Relaxed structures: V5MnFe4

Biaxial strain was applied to V5MnFe4 in the (001) plane. Positive strain is tensile. The atoms and the rest of the lattice relaxed, so that the only stress is the imposed one.

V5MnFe4 (P4/mmm), -1.5% biaxial strain in the (001) plane, spin-polarized, relaxed in PBEsol:
{"group": "P4/mmm", "cell": {"a": 2.795, "c": 14.461}, "sites": [["Fe", "2h", 0.5, 0.5, 0.0998], ["Fe", "2h", 0.5, 0.5, 0.3025], ["Mn", "1d", 0.5, 0.5, 0.5], ["V", "1a", 0, 0, 0], ["V", "2g", 0, 0, 0.2009], ["V", "2g", 0, 0, 0.4019]]}

V5MnFe4 (P4/mmm), +1.5% biaxial strain in the (001) plane, spin-polarized, relaxed in PBEsol:
{"group": "P4/mmm", "cell": {"a": 2.88, "c": 13.931}, "sites": [["Fe", "2h", 0.5, 0.5, 0.1], ["Fe", "2h", 0.5, 0.5, 0.2992], ["Mn", "1d", 0.5, 0.5, 0.5], ["V", "1a", 0, 0, 0], ["V", "2g", 0, 0, 0.1992], ["V", "2g", 0, 0, 0.4004]]}

V5MnFe4 (P4/mmm), +3% biaxial strain in the (001) plane, spin-polarized, relaxed in PBEsol:
{"group": "P4/mmm", "cell": {"a": 2.923, "c": 13.727}, "sites": [["Fe", "2h", 0.5, 0.5, 0.0995], ["Fe", "2h", 0.5, 0.5, 0.2982], ["Mn", "1d", 0.5, 0.5, 0.5], ["V", "1a", 0, 0, 0], ["V", "2g", 0, 0, 0.1988], ["V", "2g", 0, 0, 0.3999]]}

V5MnFe4 (P4/mmm), +3% biaxial strain in the (001) plane, other dimensions held, spin-polarized, relaxed in PBEsol:
{"group": "P4/mmm", "cell": {"a": 2.923, "c": 14.182}, "sites": [["Fe", "2h", 0.5, 0.5, 0.1002], ["Fe", "2h", 0.5, 0.5, 0.2998], ["Mn", "1d", 0.5, 0.5, 0.5], ["V", "1a", 0, 0, 0], ["V", "2g", 0, 0, 0.1995], ["V", "2g", 0, 0, 0.4007]]}
